Relaxed structures: Ba2LaHfO6

One point defect at a time was put into Ba2LaHfO6: Hf-on-Ba antisite; Hf interstitial. The perfect cell has 30 atoms. Its lattice was held, and the atoms relaxed.

A neutral Hf-on-Ba antisite in Ba2LaHfO6 (C2/m), 30-atom cell, relaxed in r2SCAN:
30
Lattice="-3.5627 0 5.1044 7.0817 0 5.0991 -5.3222 9.2236 0.0027" pbc="T T T"
Ba -3.552 6.123 1.326
O -0.627 4.326 1.376
O -0.536 1.355 2.003
O -5.859 7.869 2.005
Hf -1.778 3.077 2.6
Hf 3.63 0 2.708
Hf 0.217 0 3.376
O 1.941 1.26 3.365
O -2.781 4.682 3.429
O -3.381 7.964 3.368
O -3.057 1.771 3.655
Ba 0.027 5.986 3.837
O -0.41 3.302 4.154
O -5.732 5.922 4.157
O 4.813 0 4.276
La -3.403 0 5.037
O -0.879 0 5.008
La 1.728 2.991 5.136
La -3.594 6.233 5.139
O 3.944 2.856 6.1
O -1.378 6.368 6.102
Ba -1.792 3.101 6.428
O 1.132 4.897 6.478
Ba 3.59 0 6.583
O 0.955 1.562 6.929
O -4.367 7.661 6.932
Hf -0.018 6.147 7.702
O -1.022 4.542 8.531
O -1.298 7.453 8.757
Ba 1.787 3.238 8.939

A neutral Hf-on-Ba antisite in Ba2LaHfO6 (C2/m), 30-atom cell, relaxed in PBEsol:
30
Lattice="-3.534 0 5.0682 7.0194 0 5.0592 -5.2767 9.1436 0.0045" pbc="T T T"
Ba -3.523 6.086 1.324
O -0.601 4.281 1.357
O -0.523 1.343 1.985
O -5.8 7.801 1.989
Hf -1.764 3.048 2.576
Hf 3.597 0 2.687
O 1.921 1.256 3.348
Hf 0.208 0 3.371
O -2.769 4.654 3.39
O -3.356 7.888 3.352
O -3.05 1.749 3.616
Ba 0.028 5.927 3.805
O -0.412 3.273 4.14
O -5.689 5.871 4.145
O 4.774 0 4.258
La -3.389 0 5.012
O -0.892 0 5.007
La 1.719 2.971 5.098
La -3.558 6.172 5.102
O 3.916 2.821 6.03
O -1.361 6.322 6.034
Ba -1.78 3.058 6.388
O 1.142 4.862 6.421
Ba 3.545 0 6.535
O 0.955 1.563 6.88
O -4.322 7.581 6.885
Hf -0.021 6.095 7.639
O -1.026 4.49 8.454
O -1.308 7.394 8.679
Ba 1.771 3.217 8.869

A neutral Hf interstitial in Ba2LaHfO6 (C2/m), 30-atom cell, relaxed in r2SCAN:
31
Lattice="-3.5627 0 5.1044 7.0817 0 5.0991 -5.3222 9.2236 0.0027" pbc="T T T"
O -1.085 1.81 1.05
O -0.462 4.479 1.846
Ba -3.574 6.601 2.15
Hf -1.846 3.08 2.518
Hf 3.503 0.085 2.706
O -3.015 1.551 3.302
O -5.648 5.622 3.704
Ba -0.209 6.23 3.738
O -2.689 4.498 3.81
O -0.429 2.541 3.939
O 2.951 1.563 4.006
O -3.067 8.044 3.973
O -0.268 8.857 4.003
Ba -5.549 9.115 4.069
Hf 3.198 5.351 4.786
La 1.506 2.863 5.059
La 1.72 9.201 5.083
La -3.789 6.046 5.323
O 1.256 5.257 5.774
O 3.839 3.893 6.041
O -1.545 6.432 6.113
Ba -2.021 2.963 6.288
Ba -1.819 9.174 6.278
O -1.64 0.275 6.448
O 1.102 1.395 6.721
O -4.762 7.645 6.724
O 0.981 7.892 6.937
Hf 0.069 6.16 7.199
O -0.866 4.424 8.209
Ba 1.797 2.872 8.9
O -0.889 7.159 9.04

A neutral Hf interstitial in Ba2LaHfO6 (C2/m), 30-atom cell, relaxed in PBEsol:
31
Lattice="-3.534 0 5.0682 7.0194 0 5.0592 -5.2767 9.1436 0.0045" pbc="T T T"
O -1.083 1.789 1.023
O -0.43 4.43 1.837
Ba -3.558 6.544 2.142
Hf -1.832 3.051 2.494
Hf 3.469 0.088 2.692
O -3.004 1.533 3.277
O -5.586 5.574 3.678
Ba -0.22 6.166 3.711
O -2.659 4.474 3.785
O -0.428 2.495 3.921
O 2.967 1.559 4.011
O -3.082 7.99 3.956
O -0.276 8.743 3.992
Ba -5.523 9.026 4.054
Hf 3.17 5.312 4.74
La 1.493 2.839 5.022
La 1.706 9.114 5.04
La -3.765 5.996 5.288
O 1.249 5.213 5.72
O 3.819 3.869 5.999
O -1.544 6.396 6.045
Ba -2.006 2.936 6.222
Ba -1.795 9.1 6.226
O -1.631 0.292 6.398
O 1.115 1.38 6.682
O -4.751 7.557 6.69
O 0.993 7.832 6.895
Hf 0.058 6.11 7.14
O -0.868 4.375 8.137
Ba 1.78 2.85 8.836
O -0.882 7.116 8.953
